Computed properties of Na4AuCl3 (Pm-3m)

Na4AuCl3 was modelled from K4AuCl3 (Pm-3m) by replacing K by Na.

How was it computed?
The geometry is from HSE06 (VASP, 520 eV cutoff) under symmetry constraints. Values from r2SCAN (VASP) follow a separate relaxation.

Computing times, on virtual CPUs of a shared Intel Xeon server
Method | k-points | One run
HSE06 (VASP) | 3×3×3 | 7.3 min on 1 CPU
r2SCAN (VASP) | 4×4×4 | 73 s on 1 CPU
PBEsol0 (VASP) | 2×2×2 | 80 s on 1 CPU
One run is the wall time to compute the 8-atom cell from scratch, at fixed geometry with those k-points, plus any analysis of its bands, orbitals and charges, which differs between methods. Semilocal runs correct the energies, forces and stresses of HSE06 (VASP) for a coarse k-mesh, and a single run's time leaves them out.

For the thermal conductivity, force constants were fitted to randomly displaced supercells, with k-meshes of their own, for the phonons' Boltzmann equation with three-phonon, four-phonon and isotope scattering. The crystal is perfect, ordered and at its 0 K volume, and conduction and scattering by electrons are left out. With r2SCAN or PBEsol, half of about 90 measured crystals came within a fifth and nine in ten within a factor of 2, not counting the softest and most anharmonic, for which no value is given. Heat that tunnels between modes is added, by Wigner's formula. Where no program gave Born charges under r2SCAN, PBEsol's were used, which in eleven tests changed a value by up to 4%. Where vibrations are sensitive to thermal motion, as here, PBEsol has typically come out a sixth too low. The HSE06 k-mesh is coarse, which can put its gap about 0.05 eV off.

What does the calculation predict?
Property | Method and value
Band gap (eV) | HSE06 gives 4.17, r2SCAN gives 4.03
Formation energy (eV/atom) | HSE06 gives −1.416, r2SCAN gives −1.566
Volume per atom (Å³) | HSE06 gives 24.33, r2SCAN gives 23.34
Mean lattice thermal conductivity at 300 K (W/(m K)) | r2SCAN gives 1.89

What is known of its stability?
At 0 K, PBEsol in the program VASP finds no imaginary vibration at the zone centre.

Where are the atoms?
{"space_group": "Pm-3m (No. 221)", "abc_angstrom": [5.796, 5.796, 5.796], "angles": [90, 90, 90], "sites": [["Cl", "3d", 0, 0, 0.5], ["Na", "1a", 0, 0, 0], ["Na", "3c", 0, 0.5, 0.5], ["Au", "1b", 0.5, 0.5, 0.5]]}